Relaxed structures: HfSi2N4

A uniaxial stress strained HfSi2N4 along [100]. Positive strain is tensile. Indices refer to the conventional cell of the ordered crystal (Cc). The atoms and the rest of the lattice relaxed, so that the only stress is the imposed one.

HfSi2N4 (Cc), -1.2% uniaxial strain along [100], relaxed in PBE:
{"group": "Cc", "cell": {"a": 6.195, "b": 9.714, "c": 5.728, "beta": 118.25}, "sites": [["Hf", "4a", 0.2034, 0.4171, 0.2798], ["N", "4a", 0.2265, 0.2242, 0.4799], ["N", "4a", 0.2681, 0.226, 0.0268], ["N", "4a", 0.4896, 0.0095, 0.4032], ["N", "4a", 0.4914, 0.4847, 0.1365], ["Si", "4a", 0.0852, 0.1897, 0.6671], ["Si", "4a", 0.2359, 0.1055, 0.2567]]}

HfSi2N4 (Cc), -2.4% uniaxial strain along [100], relaxed in PBE:
{"group": "Cc", "cell": {"a": 6.119, "b": 9.738, "c": 5.73, "beta": 117.92}, "sites": [["Hf", "4a", 0.2021, 0.4167, 0.2779], ["N", "4a", 0.2299, 0.2242, 0.4817], ["N", "4a", 0.2678, 0.2259, 0.0267], ["N", "4a", 0.4882, 0.009, 0.4039], ["N", "4a", 0.4901, 0.4848, 0.1356], ["Si", "4a", 0.087, 0.189, 0.6683], ["Si", "4a", 0.2349, 0.106, 0.2559]]}

HfSi2N4 (Cc), -3.6% uniaxial strain along [100], relaxed in PBE:
{"group": "Cc", "cell": {"a": 6.044, "b": 9.761, "c": 5.732, "beta": 117.6}, "sites": [["Hf", "4a", 0.2994, 0.0837, 0.2239], ["N", "4a", 0.0111, 0.0151, 0.3656], ["N", "4a", 0.0134, 0.4916, 0.0953], ["N", "4a", 0.2323, 0.2741, 0.4733], ["N", "4a", 0.2666, 0.2757, 0.0167], ["Si", "4a", 0.2661, 0.3935, 0.2449], ["Si", "4a", 0.4111, 0.3116, 0.8304]]}

HfSi2N4 (Cc), -3.6% uniaxial strain along [100], other dimensions held, relaxed in PBE:
{"group": "Cc", "cell": {"a": 6.044, "b": 9.691, "c": 5.679, "beta": 117.71}, "sites": [["Hf", "4a", 0.2996, 0.0841, 0.2254], ["N", "4a", 0.0123, 0.0151, 0.3658], ["N", "4a", 0.0155, 0.4936, 0.0966], ["N", "4a", 0.2321, 0.2734, 0.4731], ["N", "4a", 0.2632, 0.2758, 0.0138], ["Si", "4a", 0.2665, 0.394, 0.2452], ["Si", "4a", 0.4108, 0.3113, 0.83]]}
